Crystal record: Ag2CdMnCl6 (R3)

The starting structure is that of NaMnCl3 (R-3), with Na replaced by Ag and half of the Mn replaced by Cd in one ordered arrangement.

Method
PBEsol: plane-wave DFT (VASP), gave the structure
HSE03: hybrid DFT (VASP), at the PBEsol geometry
TPSS: meta-GGA DFT (Quantum ESPRESSO), at the PBEsol geometry

Computing times, on virtual CPUs of a shared server
Method | k-points | One run
PBEsol (VASP) | 5×5×5 | not given
TPSS (Quantum ESPRESSO) | 5×5×5 | 7 min on 16 CPUs
HSE03 (VASP) | 3×3×3 | not given
One run is the wall time to compute the 10-atom cell from scratch, at fixed geometry with those k-points, plus any analysis of its bands, orbitals and charges, which differs between methods.

A machine-learned potential finds that this structure, once disturbed, distorts and gains at least 13 meV per atom. The formation energy's elemental references include antiferromagnetic fcc Mn. The spins were started parallel, and another order may lie lower.

Structure
The crystal is trigonal (R3). Its primitive cell in POSCAR format:
Ag2CdMnCl6
1.0
3.2995 1.905 5.9171
-3.2995 1.905 5.9171
0 -3.8099 5.9171
Cl Mn Ag Cd
6 1 2 1
Direct
0.9459 0.5468 0.2653
0.2653 0.9459 0.5468
0.4501 0.7159 0.0833
0.0833 0.4501 0.7159
0.7159 0.0833 0.4501
0.5468 0.2653 0.9459
0.3409 0.3409 0.3409
0.8621 0.8621 0.8621
0.1321 0.1321 0.1321
0.6577 0.6577 0.6577

Properties
Property | Method and value
Band gap (eV) | PBEsol gives 1.38, HSE03 gives 3.17, TPSS gives 1.91
Formation energy (eV/atom) | PBEsol gives −0.813
Spin moment per atom (μB) | PBEsol gives 0.50, HSE03 gives 0.50, TPSS gives 0.50
Volume per atom (Å³) | PBEsol gives 22.31
Harmonic-mean electron mass (m_e) | PBEsol gives 0.292

In PBEsol the valence edge is mainly Mn d and Cl p; the conduction edge is mainly Ag s, Cl s and Cd s. The machine-learned potential MACE-MPA-0 has no result, as it relaxes the crystal to another structure.